Crystal record: Co4Nb3V (I4/mmm)

This crystal was modelled from CoV (P4/mmm) by replacing 75% of the V by Nb in an ordered pattern.

r2SCAN: meta-GGA DFT (our DFT code), gave the structure
HSE06: hybrid DFT (our DFT code), relaxed for itself
PBEsol: plane-wave DFT (our DFT code), relaxed for itself
RPA@r2SCAN: random-phase approximation (VASP), at the r2SCAN geometry

Computing times, on virtual CPUs of a shared Intel Xeon server
Method | k-points | One run
r2SCAN (our DFT code) | 9×9×9 | 3.1 min on 1 CPU
PBEsol (our DFT code) | 9×9×9 | 2 min on 1 CPU
r2SCAN (our DFT code, second run) | 9×9×9 | 2.6 min on 1 CPU
HSE06 (our DFT code) | 7×7×7 | 2.4 min on 6 CPUs
RPA@r2SCAN (VASP) | n/a | not given
One run is the wall time to compute the 8-atom cell from scratch, at fixed geometry with those k-points, plus any analysis of its bands, orbitals and charges, which differs between methods. The RPA's time for a cell covers about twenty starts of its program, on the primitive cell and several k-meshes, which count as one run.

The properties listed below are for a state with no moment on Co. The RPA's numerical error is about 5 meV per atom in a crystal with a clear gap and 15 in one without, or at times three times that, so it doesn't resolve smaller differences. Its formation energies count from magnetic elements whose own energies can be 0.1 to 0.2 eV per atom off. HSE06 tends to make a metal's bands too wide and its moments too large, so a GGA is often nearer to measurement. The density of states is a broadened average over interpolated bands, and can be 20% or more from the value at the Fermi level itself.

Property | Method and value
Formation energy (eV/atom) | r2SCAN gives 0.068, HSE06 gives 0.306, PBEsol gives −0.076, RPA@r2SCAN gives 0.004
Volume per atom (Å³) | r2SCAN gives 13.27, HSE06 gives 13.07, PBEsol gives 13.04
Bulk modulus (GPa) | PBEsol gives 228
Density of states within 0.4 eV of E_F (states/eV per atom) | r2SCAN gives 1.09, HSE06 gives 0.83, PBEsol gives 1.14
Shear modulus (GPa) | PBEsol gives 64
Debye temperature from elasticity (K) | PBEsol gives 380

It has no band gap in r2SCAN, and the states at the Fermi level are mainly Co d, Nb d and V d. It has none in HSE06 either.

At 0 K, r2SCAN finds no imaginary vibration at the zone centre. In r2SCAN it is unstable against its elements. In RPA@r2SCAN (VASP), at the r2SCAN geometry, this crystal's energy of mixing from CoV and CoNb in the P4/mmm structure is 19.5 meV/atom.

The crystal is tetragonal, I4/mmm (No. 139), with a = 5.450 Å, c = 7.146 Å. Its sites are Nb 4c (0, 1/2, 0), 2a (0, 0, 0); V 2b (0, 0, 1/2); Co 8f (1/4, 1/4, 1/4).